Relaxed structures: ScGaN2

In ScGaN2, every Sc atom was replaced by Al, Y, Lu or Bi. Each began in the structure of ScGaN2, and the atoms and the lattice relaxed within its symmetry.

LuGaN2 (P4/mmm), unstable to distortion according to a learned potential, relaxed in PBEsol (VASP):
{"group": "P4/mmm", "cell": {"a": 3.204, "c": 4.519}, "sites": [["Ga", "1d", 0.5, 0.5, 0.5], ["Lu", "1a", 0, 0, 0], ["N", "1b", 0, 0, 0.5], ["N", "1c", 0.5, 0.5, 0]]}

AlGaN2 (P4/mmm), held on the lattice of ScGaN2, relaxed in PBEsol (VASP):
{"group": "P4/mmm", "cell": {"a": 3.086, "c": 4.397}, "sites": [["Al", "1a", 0, 0, 0], ["Ga", "1d", 0.5, 0.5, 0.5], ["N", "1b", 0, 0, 0.5], ["N", "1c", 0.5, 0.5, 0]]}
